Relaxed structures from a DFT study of Pt on C's site in C (Fd-3m)

They can include metastable forms and reference structures, such as a clean host or a free molecule. Learned potentials proposed many of the starting structures, and made any amorphous part.

A periodic cell (C127Pt, charge -1, atomic moments summing to 2.3 μB), relaxed in r2SCAN:
128
Lattice="7.1195 -7.1195 0 7.1195 0 7.1195 0 -7.1195 7.1195" pbc="T T T"
C 4.866 -3.975 1.33
C 3.143 -2.252 1.331
C 6.48 -5.594 1.525
C 1.524 -0.636 1.526
C 3.994 -4.892 2.227
C 2.226 -3.123 2.228
C 7.585 -8.494 2.264
C 5.743 -6.655 2.264
C 6.677 -7.563 3.12
C 4.866 -5.788 3.143
C 8.455 -5.786 3.121
C 3.113 -4.006 3.112
C 6.677 -3.976 3.142
C 1.331 -2.253 3.143
C 4.897 -2.223 3.112
C 3.143 -0.442 3.142
C 7.568 -10.234 4.004
C 5.785 -8.452 4.006
C 9.345 -8.457 4.013
C 4.003 -6.672 4.003
C 7.563 -6.674 4.006
C 2.226 -4.891 3.995
C 5.779 -4.892 4.013
C 4.002 -3.114 4.004
C 6.675 -9.343 4.894
C 4.895 -7.564 4.894
C 8.454 -7.564 4.897
C 3.143 -5.787 4.866
C 6.675 -5.784 4.896
C 10.235 -5.784 4.894
C 1.331 -3.975 4.865
C 4.897 -4.006 4.895
C 8.457 -4.005 4.894
C 6.677 -2.252 4.866
C 3.113 -2.222 4.896
C 4.866 -0.441 4.864
C 7.585 -11.974 5.743
C 2.263 -6.653 5.743
C 5.785 -10.232 5.785
C 9.345 -10.225 5.78
C 4.005 -8.451 5.786
C 7.563 -8.453 5.785
C 11.114 -8.456 5.781
C 5.784 -6.674 5.784
C 9.342 -6.674 5.784
C 4.011 -4.891 5.78
C 7.564 -4.895 5.784
C 5.78 -3.123 5.781
C 1.524 -5.593 6.482
C 6.48 -0.635 6.482
C 6.677 -11.118 6.674
C 4.896 -9.343 6.673
C 8.454 -9.341 6.674
C 3.121 -7.562 6.675
C 6.675 -7.564 6.674
C 10.232 -7.564 6.674
C 4.897 -5.784 6.673
C 8.455 -5.784 6.673
C 12.009 -5.785 6.675
C 3.143 -3.977 6.676
C 6.675 -4.007 6.674
C 10.235 -4.005 6.673
C 4.866 -2.254 6.677
C 8.455 -2.231 6.675
C 9.383 -11.974 7.543
C 12.862 -8.494 7.545
Pt 7.566 -13.794 7.564
C 5.743 -11.974 7.582
C 4.003 -10.234 7.565
C 7.563 -10.231 7.564
C 11.122 -10.233 7.562
C 2.263 -8.494 7.584
C 5.784 -8.453 7.564
C 9.342 -8.453 7.564
C 4.006 -6.674 7.564
C 7.563 -6.674 7.564
C 11.121 -6.674 7.563
C 5.784 -4.895 7.563
C 9.342 -4.895 7.563
C 7.563 -3.117 7.563
C 8.455 -11.117 8.452
C 6.675 -9.341 8.453
C 10.235 -9.343 8.454
C 4.897 -7.564 8.454
C 8.455 -7.564 8.454
C 12.009 -7.563 8.452
C 3.121 -5.786 8.452
C 6.675 -5.784 8.453
C 10.232 -5.784 8.453
C 4.896 -4.005 8.454
C 8.454 -4.007 8.453
C 6.677 -2.23 8.453
C 11.125 -12.016 9.341
C 5.78 -10.225 9.346
C 9.342 -10.232 9.341
C 12.905 -10.236 9.342
C 4.011 -8.457 9.347
C 7.564 -8.453 9.343
C 11.122 -8.452 9.342
C 5.784 -6.674 9.342
C 9.342 -6.674 9.343
C 7.563 -4.895 9.342
C 9.382 -13.815 9.384
C 7.545 -11.974 9.383
C 10.235 -11.125 10.232
C 8.457 -9.343 10.233
C 12.016 -9.343 10.233
C 6.675 -7.564 10.231
C 10.235 -7.564 10.233
C 4.896 -5.784 10.233
C 8.454 -5.784 10.23
C 6.675 -4.004 10.233
C 11.122 -13.796 11.124
C 9.342 -12.016 11.125
C 12.904 -12.015 11.121
C 7.565 -10.234 11.123
C 11.123 -10.234 11.123
C 5.78 -8.456 11.114
C 9.342 -8.452 11.122
C 7.563 -6.674 11.121
C 12.016 -11.124 12.014
C 10.235 -9.343 12.014
C 8.455 -7.562 12.006
C 6.677 -5.785 12.008
C 12.862 -13.813 12.863
C 11.122 -12.015 12.905
C 9.342 -10.235 12.905
C 7.545 -8.493 12.863

A periodic cell (C127Pt, charge +1, atomic moments summing to 0.8 μB), relaxed in r2SCAN:
128
Lattice="7.1195 -7.1195 0 7.1195 0 7.1195 0 -7.1195 7.1195" pbc="T T T"
C 4.875 -3.983 1.337
C 3.143 -2.257 1.342
C 6.524 -5.638 1.481
C 1.494 -0.664 1.557
C 3.997 -4.892 2.226
C 2.226 -3.129 2.232
C 7.575 -8.516 2.287
C 5.753 -6.664 2.258
C 6.676 -7.569 3.132
C 4.875 -5.783 3.136
C 8.453 -5.79 3.131
C 3.117 -4.006 3.112
C 6.669 -3.981 3.138
C 4.897 -2.224 3.113
C 3.144 -0.452 3.147
C 1.332 -2.263 3.153
C 7.564 -10.234 4.004
C 5.779 -8.455 4.01
C 9.345 -8.461 4.019
C 4.006 -6.672 3.999
C 7.561 -6.677 4.015
C 2.226 -4.887 3.989
C 5.78 -4.892 4.013
C 4.006 -3.114 4.004
C 6.674 -9.342 4.895
C 4.892 -7.563 4.896
C 8.455 -7.566 4.901
C 3.144 -5.777 4.861
C 6.673 -5.785 4.9
C 10.234 -5.786 4.897
C 1.331 -3.966 4.855
C 4.897 -4.005 4.895
C 8.453 -4.007 4.896
C 3.117 -2.223 4.896
C 6.669 -2.248 4.87
C 4.875 -0.446 4.872
C 7.575 -11.952 5.721
C 2.258 -6.65 5.731
C 5.779 -10.228 5.782
C 9.345 -10.219 5.776
C 3.999 -8.453 5.784
C 7.56 -8.452 5.786
C 11.117 -8.456 5.782
C 5.781 -6.675 5.786
C 9.342 -6.674 5.787
C 4.013 -4.889 5.778
C 7.562 -4.897 5.787
C 5.781 -3.123 5.782
C 1.494 -5.564 6.451
C 6.525 -0.59 6.527
C 6.676 -11.107 6.669
C 4.891 -9.341 6.674
C 8.455 -9.337 6.672
C 3.116 -7.559 6.678
C 6.672 -7.563 6.675
C 10.232 -7.564 6.674
C 4.895 -5.784 6.673
C 8.454 -5.786 6.675
C 12.006 -5.787 6.676
C 3.143 -3.972 6.666
C 6.673 -4.009 6.675
C 10.233 -4.007 6.675
C 4.875 -2.246 6.671
C 8.453 -2.24 6.68
C 9.377 -11.963 7.54
Pt 7.644 -13.795 7.562
C 5.753 -11.981 7.572
C 4.005 -10.238 7.565
C 7.561 -10.223 7.561
C 11.125 -10.229 7.562
C 2.258 -8.504 7.587
C 5.781 -8.452 7.563
C 9.341 -8.451 7.563
C 12.873 -8.487 7.555
C 4.003 -6.674 7.564
C 7.561 -6.674 7.563
C 11.118 -6.674 7.564
C 5.781 -4.896 7.564
C 9.341 -4.897 7.564
C 7.561 -3.124 7.566
C 8.453 -11.108 8.447
C 3.116 -5.79 8.449
C 6.673 -9.338 8.453
C 10.234 -9.341 8.452
C 4.895 -7.565 8.454
C 8.454 -7.562 8.451
C 12.006 -7.561 8.451
C 6.672 -5.785 8.452
C 10.232 -5.784 8.453
C 4.892 -4.007 8.453
C 8.455 -4.011 8.455
C 6.676 -2.241 8.458
C 11.118 -12.015 9.343
C 5.781 -10.225 9.345
C 9.342 -10.229 9.343
C 12.898 -10.24 9.345
C 4.013 -8.459 9.349
C 7.562 -8.451 9.34
C 11.12 -8.453 9.343
C 5.781 -6.673 9.341
C 9.341 -6.674 9.34
C 7.56 -4.896 9.341
C 9.378 -13.818 9.396
C 7.556 -11.98 9.377
C 10.23 -11.124 10.233
C 8.453 -9.341 10.231
C 12.012 -9.344 10.233
C 6.673 -7.563 10.227
C 10.233 -7.562 10.23
C 4.892 -5.785 10.231
C 8.455 -5.782 10.226
C 6.674 -4.006 10.232
C 11.125 -13.795 11.128
C 9.342 -12.015 11.128
C 12.898 -12.012 11.117
C 7.565 -10.234 11.123
C 11.119 -10.233 11.123
C 5.78 -8.455 11.115
C 9.342 -8.453 11.118
C 7.561 -6.671 11.112
C 12.012 -11.123 12.013
C 10.229 -9.343 12.014
C 8.453 -7.558 11.996
C 6.676 -5.779 11.995
C 12.872 -13.803 12.869
C 11.12 -12.014 12.904
C 9.341 -10.239 12.904
C 7.556 -8.487 12.869

A periodic cell (C279Pt), relaxed in r2SCAN:
280
Lattice="0 -7.1195 10.6792 -7.1195 -10.6792 0 10.6792 0 -7.1195" pbc="T T T"
C 9.323 -1.365 -6.679
C 4.891 -7.54 -5.796
C 6.675 -5.777 -5.788
C 8.451 -4.011 -5.781
C 8.451 -0.446 -5.785
C 2.992 -9.231 -5.669
C 2.202 -10.229 -4.864
C 3.991 -8.419 -4.864
C 5.781 -6.666 -4.897
C 7.561 -4.896 -4.893
C 5.782 -3.115 -4.894
C 9.34 -3.128 -4.887
C 7.563 -1.337 -4.893
C 3.115 -11.14 -3.977
C 1.313 -9.345 -3.978
C 4.891 -9.348 -3.985
C 6.666 -7.565 -4.007
C 3.11 -7.537 -3.98
C 4.892 -5.777 -4.003
C 6.671 -4.004 -4.004
C 4.893 -2.225 -4.004
C 8.451 -2.228 -4.001
C 6.672 -0.446 -4.002
C 2.218 -12.02 -3.103
C 0.433 -10.234 -3.101
C 4.001 -10.235 -3.104
C 5.781 -8.454 -3.109
C 2.22 -8.45 -3.103
C 0.448 -6.672 -3.114
C 4.002 -6.661 -3.103
C 7.559 -6.677 -3.117
C 2.226 -4.893 -3.113
C 5.782 -4.892 -3.114
C 4.003 -3.113 -3.113
C 7.56 -3.116 -3.114
C 5.782 -1.336 -3.113
C 3.111 -12.912 -2.214
C -2.226 -11.121 -2.225
C 1.328 -11.126 -2.216
C 4.895 -11.122 -2.219
C -0.451 -9.343 -2.219
C 3.11 -9.343 -2.217
C 1.332 -7.561 -2.218
C 4.891 -7.56 -2.221
C -0.44 -5.783 -2.225
C 3.115 -5.778 -2.217
C 6.669 -5.785 -2.227
C 1.337 -4.008 -2.225
C 4.892 -4.003 -2.223
C 8.448 -4.006 -2.226
C 3.11 -2.224 -2.222
C 6.671 -2.225 -2.223
C 2.217 -13.794 -1.335
C 0.439 -12.014 -1.331
C 4.004 -12.004 -1.341
C -1.339 -10.232 -1.332
C 2.219 -10.232 -1.331
C 5.786 -10.232 -1.333
C 0.442 -8.452 -1.331
C 4.002 -8.453 -1.332
C 7.563 -8.454 -1.336
C -3.099 -8.441 -1.347
C -1.328 -6.669 -1.336
C 2.225 -6.673 -1.33
C 5.78 -6.675 -1.336
C 0.448 -4.897 -1.333
C 4.005 -4.894 -1.33
C 7.559 -4.895 -1.339
C 2.226 -3.122 -1.33
C 5.782 -3.114 -1.334
C 3.996 -1.333 -1.332
C 3.112 -14.676 -0.456
C 4.895 -12.88 -0.468
C 6.669 -7.564 -0.451
C -3.969 -7.515 -0.461
C 8.449 -5.783 -0.454
C 1.329 -12.903 -0.444
C -4.011 -11.115 -0.434
C -0.45 -11.123 -0.443
C 3.111 -11.118 -0.447
C -2.226 -9.34 -0.446
C 1.331 -9.342 -0.442
C 4.893 -9.342 -0.445
C -0.445 -7.562 -0.443
C 3.113 -7.564 -0.442
C -2.213 -5.772 -0.447
C 1.336 -5.786 -0.441
C 4.895 -5.786 -0.443
C -0.442 -4.01 -0.442
C 3.12 -4.011 -0.438
C 6.672 -4.005 -0.445
C 1.335 -2.247 -0.433
C 4.893 -2.227 -0.44
C 0.442 -13.793 0.444
C 4.005 -13.749 0.4
C -1.337 -12.014 0.447
C 2.218 -12.005 0.441
C 5.787 -12.002 0.436
Pt -6.464 -10.235 0.445
C -3.12 -10.233 0.447
C 0.44 -10.231 0.446
C 4.002 -10.23 0.443
C -1.337 -8.452 0.445
C 2.223 -8.453 0.447
C 5.783 -8.455 0.443
C -4.866 -8.382 0.401
C -3.097 -6.65 0.438
C 0.445 -6.675 0.448
C 4.005 -6.677 0.447
C 7.555 -6.677 0.431
C -1.331 -4.894 0.447
C 5.789 -4.901 0.446
C 9.339 -4.89 0.432
C 2.228 -4.902 0.45
C 0.445 -3.13 0.455
C 4.024 -3.138 0.455
C 2.255 -1.406 0.49
C 1.333 -14.681 1.331
C -0.446 -12.904 1.336
C 3.112 -12.887 1.321
C -2.225 -11.126 1.339
C 1.33 -11.118 1.333
C 4.894 -11.117 1.329
C -4.013 -9.352 1.326
C -0.449 -9.342 1.336
C 3.113 -9.342 1.334
C 6.673 -9.345 1.332
C -2.227 -7.562 1.332
C 1.334 -7.565 1.337
C 4.896 -7.566 1.335
C 8.435 -7.565 1.307
C -0.446 -5.788 1.338
C 3.118 -5.79 1.339
C 6.677 -5.788 1.331
C 10.236 -5.769 1.307
C 1.338 -4.02 1.346
C 4.907 -4.019 1.338
C -3.967 -12.953 1.352
C -0.442 -2.252 1.353
C -5.647 -11.4 1.614
C 4.019 -15.469 2.118
C -1.33 -13.799 2.227
C 2.221 -13.78 2.216
C -3.099 -12.026 2.238
C 0.442 -12.009 2.223
C 4.002 -12.004 2.217
C -1.337 -10.233 2.226
C 2.222 -10.231 2.223
C 5.783 -10.233 2.221
C -3.125 -8.455 2.223
C 0.443 -8.454 2.225
C 4.005 -8.456 2.224
C 7.559 -8.458 2.22
C -1.338 -6.677 2.226
C 2.226 -6.679 2.228
C 5.788 -6.678 2.223
C 9.322 -6.68 2.193
C 0.444 -4.905 2.232
C 4.012 -4.906 2.23
C 7.567 -4.896 2.222
C -6.661 -12.119 2.331
C -4.866 -10.275 2.297
C 2.232 -3.149 2.25
C 1.333 -16.465 3.113
C -0.442 -14.684 3.113
C 3.115 -14.657 3.096
C -2.215 -12.91 3.121
C 1.33 -12.895 3.109
C 4.894 -12.89 3.105
C -0.447 -11.122 3.115
C 3.113 -11.119 3.11
C 6.67 -11.126 3.112
C 8.434 -9.37 3.115
C -2.227 -9.347 3.117
C 1.334 -9.343 3.114
C 4.895 -9.344 3.112
C -0.447 -7.565 3.115
C 3.117 -7.567 3.115
C 6.675 -7.568 3.113
C -2.23 -5.788 3.116
C 1.337 -5.792 3.119
C 4.901 -5.791 3.115
C -0.447 -4.021 3.128
C 3.123 -4.023 3.125
C -5.79 -12.983 3.194
C -3.967 -11.137 3.162
C -1.329 -15.576 4.002
C 2.203 -15.545 4.008
C -3.108 -13.8 4.009
C 0.437 -13.782 4.002
C 4 -13.778 3.994
C -4.888 -12.033 4.035
C -1.332 -12.013 4.009
C 2.222 -12.008 4
C 5.782 -12.01 4
C -3.097 -10.239 4.028
C 0.444 -10.233 4.003
C 4.004 -10.232 4.002
C 7.554 -10.246 4.005
C -1.337 -8.454 4.003
C 2.226 -8.455 4.003
C 5.786 -8.457 4.003
C 0.444 -6.679 4.006
C 4.01 -6.68 4.004
C 7.566 -6.676 4.002
C -1.341 -4.903 4.008
C 2.229 -4.908 4.014
C 0.445 -3.16 4.049
C -0.441 -16.465 4.891
C -2.217 -14.686 4.892
C 1.316 -14.658 4.892
C -3.996 -12.91 4.906
C -0.445 -12.9 4.893
C 3.112 -12.894 4.891
C -2.213 -11.124 4.906
C 1.334 -11.122 4.892
C 4.893 -11.121 4.893
C -4.003 -9.344 4.899
C -0.445 -9.345 4.892
C 3.116 -9.344 4.892
C 6.672 -9.347 4.895
C -2.229 -7.565 4.892
C 1.336 -7.567 4.893
C 4.899 -7.567 4.892
C -0.447 -5.79 4.896
C 3.121 -5.791 4.894
C 1.335 -4.029 4.916
C -3.106 -15.574 5.777
C 0.441 -15.571 5.786
C -4.889 -13.794 5.784
C -1.331 -13.793 5.783
C 2.222 -13.781 5.786
C -3.107 -12.015 5.791
C 0.446 -12.013 5.781
C 4.003 -12.009 5.784
C -1.329 -10.237 5.787
C 2.226 -10.234 5.781
C 0.445 -8.456 5.78
C 4.007 -8.456 5.781
C -1.339 -6.677 5.78
C 2.229 -6.678 5.781
C 5.792 -6.675 5.779
C 0.446 -4.905 5.79
C -2.211 -16.463 6.661
C -3.995 -14.678 6.662
C -0.443 -14.681 6.674
C -2.218 -12.903 6.675
C 1.335 -12.898 6.675
C -4.001 -11.119 6.673
C -0.44 -11.129 6.67
C 3.113 -11.121 6.675
C -2.224 -9.345 6.67
C 1.336 -9.346 6.669
C -0.447 -7.565 6.667
C 3.121 -7.565 6.667
C 1.337 -5.787 6.668
C -3.094 -17.348 7.541
C -4.887 -15.555 7.533
C -1.33 -15.571 7.561
C -3.108 -13.789 7.559
C -1.33 -12.015 7.563
C -3.112 -10.233 7.562
C 0.448 -10.246 7.553
C -1.337 -8.459 7.552
C 2.226 -8.454 7.558
C 0.444 -6.673 7.553
C -3.966 -16.45 8.407
C -2.215 -14.676 8.449
C -5.79 -14.605 8.374
C -3.998 -12.888 8.443
C -0.446 -9.37 8.429
C 1.334 -7.56 8.435
C -2.222 -11.125 8.451
C -4.864 -17.313 9.273
C -4.89 -13.76 9.319
C -3.111 -12.007 9.339
C -1.335 -10.244 9.341
C 0.434 -8.489 9.314
C -5.647 -16.188 9.955
C -0.567 -7.679 10.117

A periodic cell (C279Pt, charge +2), relaxed in r2SCAN:
280
Lattice="0 -7.1195 10.6792 -7.1195 -10.6792 0 10.6792 0 -7.1195" pbc="T T T"
Pt 4.007 -10.235 -6.674
C 9.299 -1.381 -6.684
C 4.892 -7.544 -5.786
C 6.677 -5.779 -5.785
C 8.452 -4.009 -5.785
C 8.436 -0.443 -5.787
C 2.935 -9.164 -5.605
C 5.786 -6.667 -4.892
C 7.565 -4.894 -4.893
C 5.782 -3.115 -4.893
C 9.343 -3.121 -4.892
C 7.559 -1.338 -4.893
C 2.18 -10.224 -4.849
C 3.994 -8.408 -4.85
C 3.117 -11.122 -3.985
C 1.298 -9.332 -3.966
C 4.892 -9.345 -3.986
C 6.673 -7.564 -4.006
C 3.103 -7.525 -3.966
C 4.894 -5.777 -4.001
C 6.675 -4.003 -4.005
C 4.894 -2.224 -4.004
C 8.455 -2.224 -4.005
C 6.671 -0.444 -4.002
C 2.223 -12.016 -3.109
C 0.43 -10.234 -3.097
C 4.004 -10.233 -3.103
C 5.785 -8.451 -3.11
C 2.216 -8.444 -3.095
C 0.444 -6.67 -3.111
C 4.004 -6.656 -3.098
C 7.564 -6.674 -3.116
C 2.226 -4.89 -3.111
C 5.786 -4.891 -3.114
C 4.006 -3.113 -3.113
C 7.565 -3.114 -3.115
C 5.786 -1.337 -3.114
C 3.115 -12.907 -2.221
C -2.218 -11.123 -2.227
C 1.332 -11.123 -2.218
C 4.897 -11.125 -2.219
C -0.451 -9.341 -2.215
C 3.111 -9.34 -2.216
C 1.33 -7.557 -2.213
C 4.891 -7.56 -2.221
C -0.443 -5.782 -2.224
C 3.114 -5.775 -2.214
C 6.673 -5.784 -2.227
C 1.336 -4.007 -2.225
C 4.896 -4.002 -2.223
C 8.455 -4.005 -2.227
C 3.116 -2.224 -2.224
C 6.677 -2.224 -2.225
C 2.223 -13.795 -1.335
C 0.446 -12.015 -1.332
C 4.004 -12.011 -1.336
C -1.333 -10.234 -1.331
C 2.223 -10.233 -1.33
C 5.784 -10.233 -1.333
C 0.443 -8.452 -1.328
C 4.002 -8.452 -1.331
C 7.562 -8.454 -1.34
C -3.096 -8.445 -1.342
C -1.329 -6.671 -1.334
C 2.225 -6.67 -1.328
C 5.781 -6.673 -1.338
C 0.448 -4.896 -1.334
C 4.007 -4.891 -1.331
C 7.564 -4.894 -1.339
C 2.229 -3.119 -1.335
C 5.789 -3.116 -1.335
C 4.013 -1.337 -1.336
C 3.116 -14.682 -0.45
C 4.897 -12.896 -0.453
C 6.665 -7.566 -0.455
C -3.966 -7.526 -0.457
C 8.451 -5.786 -0.453
C 1.336 -12.905 -0.444
C -3.983 -11.122 -0.442
C -0.442 -11.124 -0.443
C 3.114 -11.122 -0.444
C -2.217 -9.34 -0.444
C 1.334 -9.343 -0.441
C 4.891 -9.344 -0.445
C -0.443 -7.562 -0.441
C 3.114 -7.563 -0.441
C -2.216 -5.776 -0.447
C 1.336 -5.784 -0.441
C 4.894 -5.785 -0.444
C -0.445 -4.01 -0.447
C 3.119 -4.008 -0.441
C 6.677 -4.006 -0.445
C 1.335 -2.243 -0.441
C 4.903 -2.228 -0.443
C 0.447 -13.795 0.445
C 4.005 -13.777 0.428
C -1.328 -12.016 0.446
C 2.224 -12.012 0.444
C 5.785 -12.009 0.441
C -3.101 -10.234 0.447
C 0.446 -10.233 0.447
C 4.002 -10.233 0.445
C -1.33 -8.452 0.448
C 2.225 -8.454 0.447
C 5.778 -8.456 0.441
C -4.849 -8.409 0.435
C -3.097 -6.657 0.446
C 0.447 -6.674 0.448
C 4.005 -6.675 0.446
C 7.549 -6.676 0.427
C -1.331 -4.894 0.446
C 2.228 -4.898 0.448
C 5.789 -4.899 0.444
C 9.343 -4.894 0.438
C 0.447 -3.126 0.446
C 4.025 -3.131 0.447
C 2.272 -1.379 0.457
C 1.337 -14.685 1.334
C -3.964 -12.943 1.349
C -0.44 -12.906 1.336
C 3.115 -12.898 1.331
C -2.214 -11.127 1.339
C 1.336 -11.122 1.335
C 4.892 -11.123 1.332
C -3.984 -9.346 1.333
C -0.441 -9.343 1.337
C 3.114 -9.344 1.335
C 6.663 -9.35 1.328
C -2.218 -7.561 1.335
C 1.336 -7.564 1.337
C 4.892 -7.566 1.334
C 8.417 -7.578 1.296
C -0.443 -5.785 1.337
C 3.117 -5.788 1.337
C 6.672 -5.789 1.331
C 10.237 -5.787 1.314
C 1.34 -4.013 1.34
C 4.905 -4.015 1.337
C -0.442 -2.245 1.334
C -5.602 -11.306 1.517
C 4.015 -15.529 2.179
C -1.329 -13.798 2.225
C 2.223 -13.788 2.222
C -3.094 -12.023 2.234
C 0.447 -12.012 2.224
C 4.003 -12.01 2.222
C -1.329 -10.233 2.227
C 2.225 -10.233 2.225
C 5.778 -10.237 2.222
C -3.108 -8.451 2.227
C 0.447 -8.454 2.226
C 4.003 -8.455 2.224
C 7.546 -8.464 2.215
C -1.332 -6.674 2.227
C 2.226 -6.677 2.226
C 5.782 -6.678 2.222
C 9.299 -6.686 2.178
C 0.447 -4.899 2.228
C 4.01 -4.902 2.226
C 7.561 -4.895 2.222
C 2.236 -3.135 2.235
C -6.663 -12.06 2.271
C -4.849 -10.244 2.27
C 1.317 -16.467 3.115
C -0.446 -14.684 3.115
C 3.117 -14.664 3.116
C -2.213 -12.91 3.12
C 1.333 -12.898 3.115
C 4.895 -12.897 3.111
C -0.442 -11.123 3.115
C 3.114 -11.122 3.114
C 6.665 -11.131 3.112
C 8.416 -9.382 3.102
C -2.218 -9.344 3.117
C 1.336 -9.343 3.114
C 4.891 -9.346 3.113
C -0.442 -7.564 3.115
C 3.115 -7.566 3.115
C 6.667 -7.569 3.111
C -2.225 -5.785 3.115
C 1.337 -5.788 3.116
C 4.896 -5.789 3.115
C -0.444 -4.011 3.118
C 3.123 -4.017 3.121
C -5.771 -12.943 3.153
C -3.965 -11.136 3.153
C -1.335 -15.575 4.003
C 2.181 -15.528 4.013
C -3.11 -13.798 4.006
C 0.431 -13.779 4.003
C 4.004 -13.781 4.005
C -4.885 -12.023 4.022
C -1.332 -12.012 4.007
C 2.224 -12.009 4.004
C 5.781 -12.014 4.005
C 7.548 -10.251 4.005
C -3.098 -10.233 4.02
C 0.447 -10.233 4.003
C 4.004 -10.234 4.004
C -1.332 -8.453 4.004
C 2.226 -8.455 4.004
C 5.781 -8.458 4.004
C 0.447 -6.676 4.004
C 4.006 -6.678 4.004
C 7.554 -6.676 4.003
C -1.335 -4.897 4.005
C 2.228 -4.902 4.008
C 0.446 -3.133 4.022
C -0.45 -16.462 4.895
C -2.222 -14.685 4.894
C 1.299 -14.646 4.907
C -3.997 -12.909 4.902
C -0.45 -12.898 4.895
C 3.112 -12.894 4.898
C -2.217 -11.125 4.901
C 1.335 -11.121 4.894
C 4.893 -11.122 4.895
C -4.004 -9.344 4.897
C -0.443 -9.345 4.892
C 3.116 -9.344 4.893
C 6.669 -9.348 4.894
C -2.226 -7.565 4.891
C 1.337 -7.566 4.892
C 4.895 -7.566 4.893
C -0.444 -5.787 4.893
C 3.118 -5.788 4.894
C 1.339 -4.015 4.902
C -3.11 -15.575 5.78
C 0.429 -15.565 5.793
C -4.891 -13.795 5.784
C -1.337 -13.792 5.785
C 2.217 -13.775 5.794
C -3.111 -12.015 5.788
C 0.444 -12.012 5.782
C 4.004 -12.008 5.787
C -1.331 -10.237 5.783
C 2.227 -10.233 5.782
C 0.447 -8.456 5.78
C 4.006 -8.456 5.782
C -1.336 -6.676 5.779
C 2.228 -6.677 5.781
C 5.786 -6.676 5.782
C 0.446 -4.899 5.785
C -2.216 -16.462 6.666
C -3.997 -14.681 6.666
C -0.451 -14.677 6.679
C -2.224 -12.904 6.674
C 1.331 -12.894 6.681
C -4.005 -11.123 6.672
C -0.445 -11.131 6.667
C 3.114 -11.12 6.676
C -2.23 -9.349 6.664
C 1.336 -9.347 6.668
C -0.447 -7.568 6.664
C 3.119 -7.565 6.669
C 1.339 -5.785 6.667
C -3.097 -17.355 7.548
C -4.884 -15.567 7.546
C 0.447 -10.249 7.549
C -1.343 -8.464 7.545
C -1.333 -15.571 7.565
C -3.112 -13.792 7.562
C -1.334 -12.017 7.561
C -3.118 -10.236 7.56
C 2.228 -8.457 7.559
C 0.446 -6.676 7.552
C -3.965 -16.452 8.417
C -5.772 -14.646 8.415
C -4.001 -12.896 8.447
C -2.229 -11.131 8.447
C -0.456 -9.382 8.416
C 1.334 -7.563 8.435
C -2.215 -14.677 8.451
C -4.848 -17.343 9.3
C -4.887 -13.776 9.335
C -3.115 -12.013 9.342
C -1.343 -10.251 9.335
C 0.435 -8.499 9.3
C -5.604 -16.282 10.054
C -0.626 -7.745 10.054
